Relaxed structures: VO2

Biaxial strain was applied to VO2 in the (001) plane. Positive strain is tensile. The atoms and the rest of the lattice relaxed, so that the only stress is the imposed one.

VO2 (P42/mnm), -2% biaxial strain in the (001) plane, spin-polarized, relaxed in PBEsol (VASP):
{"group": "P4_2/mnm", "cell": {"a": 4.449, "c": 2.851}, "sites": [["O", "4g", 0.2007, 0.7993, 0], ["V", "2b", 0, 0, 0.5]]}

VO2 (P42/mnm), -1% biaxial strain in the (001) plane, spin-polarized, relaxed in PBEsol (VASP):
{"group": "P4_2/mnm", "cell": {"a": 4.494, "c": 2.828}, "sites": [["O", "4g", 0.201, 0.799, 0], ["V", "2b", 0, 0, 0.5]]}

VO2 (P42/mnm), +1% biaxial strain in the (001) plane, spin-polarized, relaxed in PBEsol (VASP):
{"group": "P4_2/mnm", "cell": {"a": 4.585, "c": 2.787}, "sites": [["O", "4g", 0.201, 0.799, 0], ["V", "2b", 0, 0, 0.5]]}

VO2 (P42/mnm), +2% biaxial strain in the (001) plane, spin-polarized, relaxed in PBEsol (VASP):
{"group": "P4_2/mnm", "cell": {"a": 4.631, "c": 2.767}, "sites": [["O", "4g", 0.2008, 0.7992, 0], ["V", "2b", 0, 0, 0.5]]}

VO2 (P42/mnm), +2% biaxial strain in the (001) plane, other dimensions held, spin-polarized, relaxed in PBEsol (VASP):
{"group": "P4_2/mnm", "cell": {"a": 4.631, "c": 2.806}, "sites": [["O", "4g", 0.1995, 0.8005, 0], ["V", "2b", 0, 0, 0.5]]}
